Relaxed structures: Ti4Zr2C5

One point defect at a time was put into Ti4Zr2C5: C vacancy (5-fold site); Zr-on-Ti antisite (site 1 of 2). The perfect cell has 33 atoms. Its lattice was held, and the atoms relaxed.

Ti4Zr2C5 (R-3m), relaxed in r2SCAN+D3(BJ)-ATM:
{"group": "R-3m", "cell": {"a": 3.457, "c": 40.366}, "sites": [["C", "3b", 0, 0, 0.5], ["C", "6c", 0, 0, 0.2369], ["C", "6c", 0, 0, 0.3615], ["Ti", "6c", 0, 0, 0.3083], ["Ti", "6c", 0, 0, 0.4121], ["Zr", "6c", 0, 0, 0.1357]]}

A neutral C vacancy (5-fold site) in Ti4Zr2C5 (R-3m), 33-atom cell, relaxed in r2SCAN:
32
Lattice="-5.1955 -2.9996 0 0 -5.9993 0 1.7318 0.9999 13.5013" pbc="T T T"
Zr -3.447 -4.009 1.248
Zr 0.001 -3.98 1.248
Zr -1.748 -1.009 1.248
C -1.729 -5.001 2.791
C -3.467 -2.002 2.79
C 0.001 -1.996 2.791
Ti 0.001 0 3.531
Ti -3.464 -5.999 3.6
Ti -1.732 -3 3.6
C -3.464 -5.999 5.644
C -1.732 -3 5.644
Ti -1.6 -5.076 5.735
Ti -3.595 -2.076 5.735
Ti 0 -1.847 5.735
Ti -3.464 -6 7.707
Ti -1.733 -3 7.707
C -1.729 -5.001 7.876
C -3.467 -2.002 7.877
C 0 -1.996 7.876
Ti 0 0 8.018
Ti -1.769 -4.978 9.94
Ti -3.427 -1.979 9.942
Ti 0 -2.042 9.94
C -0.003 -0.001 10.586
C -3.464 -5.997 10.704
C -1.73 -3.001 10.704
Zr -3.469 -3.997 12.236
Zr -0.001 -4.005 12.236
Zr -1.726 -0.996 12.236
C -1.733 -4.998 13.491
C -3.462 -1.999 13.494
C 0 -2.001 13.491

A neutral C vacancy (5-fold site) in Ti4Zr2C5 (R-3m), 33-atom cell, relaxed in PBEsol:
32
Lattice="-5.1648 -2.9819 0 0 -5.9638 0 1.7216 0.994 13.3543" pbc="T T T"
Zr -3.431 -3.983 1.24
Zr 0 -3.962 1.24
Zr -1.734 -1.001 1.24
C -1.712 -4.975 2.753
C -3.453 -1.994 2.752
C 0 -1.977 2.753
Ti 0.001 0.001 3.503
Ti -3.444 -5.964 3.551
Ti -1.722 -2.982 3.551
C -3.443 -5.964 5.591
C -1.721 -2.982 5.591
Ti -1.615 -5.032 5.666
Ti -3.55 -2.05 5.667
Ti 0 -1.864 5.666
Ti -3.444 -5.965 7.653
Ti -1.723 -2.982 7.653
C -1.716 -4.974 7.771
C -3.45 -1.992 7.772
C 0 -1.981 7.771
Ti 0 0 7.916
Ti -1.754 -4.951 9.834
Ti -3.411 -1.97 9.836
Ti 0 -2.025 9.834
C -0.002 -0.001 10.491
C -3.443 -5.961 10.595
C -1.719 -2.983 10.595
Zr -3.448 -3.974 12.101
Zr -0.001 -3.981 12.101
Zr -1.715 -0.99 12.101
C -1.723 -4.969 13.343
C -3.441 -1.987 13.345
C 0 -1.99 13.343

A neutral C vacancy (5-fold site) in Ti4Zr2C5 (R-3m), 33-atom cell, relaxed in r2SCAN+D3(BJ)-ATM:
32
Lattice="-5.1853 -2.9938 0 0 -5.9875 0 1.7284 0.9979 13.4552" pbc="T T T"
Zr -3.44 -4.001 1.246
Zr 0.001 -3.973 1.246
Zr -1.744 -1.007 1.246
C -1.725 -4.991 2.783
C -3.461 -1.998 2.782
C 0.001 -1.992 2.783
Ti 0.001 0 3.521
Ti -3.457 -5.987 3.587
Ti -1.728 -2.994 3.587
C -3.457 -5.987 5.624
C -1.729 -2.994 5.624
Ti -1.594 -5.068 5.712
Ti -3.591 -2.073 5.712
Ti 0 -1.84 5.712
Ti -3.457 -5.988 7.685
Ti -1.729 -2.994 7.685
C -1.725 -4.992 7.847
C -3.461 -1.998 7.848
C 0 -1.991 7.847
Ti 0 0 7.989
Ti -1.765 -4.968 9.906
Ti -3.421 -1.975 9.909
Ti 0 -2.038 9.906
C -0.002 -0.001 10.554
C -3.457 -5.985 10.668
C -1.726 -2.995 10.668
Zr -3.463 -3.989 12.193
Zr -0.001 -3.998 12.193
Zr -1.722 -0.994 12.192
C -1.73 -4.989 13.445
C -3.455 -1.995 13.449
C 0 -1.997 13.445

A neutral Zr-on-Ti antisite (site 1 of 2) in Ti4Zr2C5 (R-3m), 33-atom cell, relaxed in r2SCAN:
33
Lattice="-5.1955 -2.9996 0 0 -5.9993 0 1.7318 0.9999 13.5013" pbc="T T T"
C -3.464 -5.999 0.024
C -1.732 -2.999 0.054
C 0 0 0.054
Zr -1.734 -6.998 1.29
Zr -3.464 -4.002 1.29
Zr 0.001 -3.999 1.29
C -3.464 -7.998 2.853
C -1.733 -5 2.859
C 0.001 -2.001 2.853
Ti -3.468 -6.002 3.544
Ti -1.732 -2.995 3.545
Ti 0.004 -0.002 3.545
C -3.466 -6.001 5.575
C -1.731 -2.996 5.574
C 0.003 -0.001 5.574
Ti -1.732 -4.999 5.655
Ti -3.463 -1.999 5.675
Ti 0.001 -2 5.675
Ti -3.476 -6.006 7.676
Ti -1.732 -2.986 7.676
Ti 0.012 -0.007 7.676
C -1.732 -4.999 7.775
C -3.464 -2 7.879
C 0 -2 7.879
Zr -1.732 -4.999 9.939
Ti -3.464 -2 9.953
Ti 0 -2 9.953
C -3.541 -6.044 10.752
C -1.732 -2.91 10.752
C 0.078 -0.045 10.752
Zr -3.487 -3.986 12.31
Zr 0.023 -3.986 12.31
Zr -1.732 -1.026 12.31

A neutral Zr-on-Ti antisite (site 1 of 2) in Ti4Zr2C5 (R-3m), 33-atom cell, relaxed in PBEsol:
33
Lattice="-5.1648 -2.9819 0 0 -5.9638 0 1.7216 0.994 13.3543" pbc="T T T"
C -3.444 -5.964 0.027
C -1.722 -2.982 0.054
C 0 0 0.054
Zr -1.723 -6.956 1.278
Zr -3.443 -3.978 1.278
Zr 0 -3.976 1.278
C -3.443 -7.95 2.804
C -1.723 -4.971 2.811
C 0.001 -1.989 2.804
Ti -3.448 -5.966 3.499
Ti -1.722 -2.977 3.499
Ti 0.004 -0.003 3.499
C -3.446 -5.965 5.525
C -1.721 -2.978 5.523
C 0.003 -0.002 5.523
Ti -1.721 -4.97 5.58
Ti -3.443 -1.988 5.605
Ti 0 -1.988 5.605
Ti -3.454 -5.97 7.607
Ti -1.722 -2.969 7.607
Ti 0.011 -0.006 7.607
C -1.722 -4.97 7.674
C -3.443 -1.988 7.778
C 0 -1.988 7.778
Zr -1.722 -4.97 9.834
Ti -3.443 -1.988 9.848
Ti 0 -1.988 9.848
C -3.517 -6.007 10.656
C -1.722 -2.896 10.655
C 0.075 -0.043 10.655
Zr -3.463 -3.965 12.173
Zr 0.02 -3.964 12.173
Zr -1.722 -1.017 12.173

A neutral Zr-on-Ti antisite (site 1 of 2) in Ti4Zr2C5 (R-3m), 33-atom cell, relaxed in r2SCAN+D3(BJ)-ATM:
33
Lattice="-5.1853 -2.9938 0 0 -5.9875 0 1.7284 0.9979 13.4552" pbc="T T T"
C -3.457 -5.988 0.024
C -1.729 -2.994 0.054
C 0 0 0.054
Zr -1.73 -6.984 1.287
Zr -3.457 -3.994 1.287
Zr 0.001 -3.991 1.287
C -3.457 -7.982 2.844
C 0.001 -1.997 2.844
C -1.73 -4.99 2.85
Ti -3.461 -5.99 3.531
Ti -1.729 -2.989 3.532
Ti 0.004 -0.002 3.532
C -3.46 -5.989 5.557
Ti -1.728 -4.989 5.632
C -1.728 -2.99 5.556
C 0.003 -0.002 5.556
Ti -3.457 -1.996 5.653
Ti 0 -1.996 5.653
Ti -3.469 -5.994 7.652
C -1.729 -4.99 7.746
Ti -1.728 -2.98 7.652
Ti 0.012 -0.007 7.652
C -3.457 -1.996 7.85
C 0 -1.996 7.85
Zr -1.728 -4.99 9.905
Ti -3.457 -1.996 9.919
Ti 0 -1.996 9.919
C -3.534 -6.032 10.716
C -1.728 -2.904 10.715
C 0.078 -0.045 10.715
Zr -3.48 -3.979 12.267
Zr 0.023 -3.979 12.267
Zr -1.729 -1.024 12.267
